Relaxed structures: LuRhCo

Biaxial strain was applied to LuRhCo in the (001) plane. Positive strain is tensile. The atoms and the rest of the lattice relaxed, so that the only stress is the imposed one.

LuRhCo (Imma), -3% biaxial strain in the (001) plane, spin-polarized, relaxed in PBEsol:
{"group": "Imma", "cell": {"a": 4.727, "b": 5.102, "c": 7.415}, "sites": [["Co", "4c", 0.25, 0.25, 0.25], ["Lu", "4e", 0, 0.25, 0.8782], ["Rh", "4b", 0, 0, 0.5]]}

LuRhCo (Imma), -1.5% biaxial strain in the (001) plane, spin-polarized, relaxed in PBEsol:
{"group": "Imma", "cell": {"a": 4.8, "b": 5.181, "c": 7.276}, "sites": [["Co", "4c", 0.25, 0.25, 0.25], ["Lu", "4e", 0, 0.25, 0.8793], ["Rh", "4b", 0, 0, 0.5]]}

LuRhCo (Imma), +1.5% biaxial strain in the (001) plane, spin-polarized, relaxed in PBEsol:
{"group": "Imma", "cell": {"a": 4.946, "b": 5.338, "c": 7.042}, "sites": [["Co", "4d", 0.25, 0.25, 0.75], ["Lu", "4e", 0, 0.25, 0.1192], ["Rh", "4b", 0, 0, 0.5]]}

LuRhCo (Imma), +3% biaxial strain in the (001) plane, spin-polarized, relaxed in PBEsol:
{"group": "Imma", "cell": {"a": 5.019, "b": 5.417, "c": 6.948}, "sites": [["Co", "4d", 0.25, 0.25, 0.75], ["Lu", "4e", 0, 0.25, 0.1192], ["Rh", "4b", 0, 0, 0.5]]}

LuRhCo (Imma), +3% biaxial strain in the (001) plane, other dimensions held, spin-polarized, relaxed in PBEsol:
{"group": "Imma", "cell": {"a": 5.019, "b": 5.417, "c": 7.153}, "sites": [["Co", "4d", 0.25, 0.25, 0.75], ["Lu", "4e", 0, 0.25, 0.1195], ["Rh", "4b", 0, 0, 0.5]]}
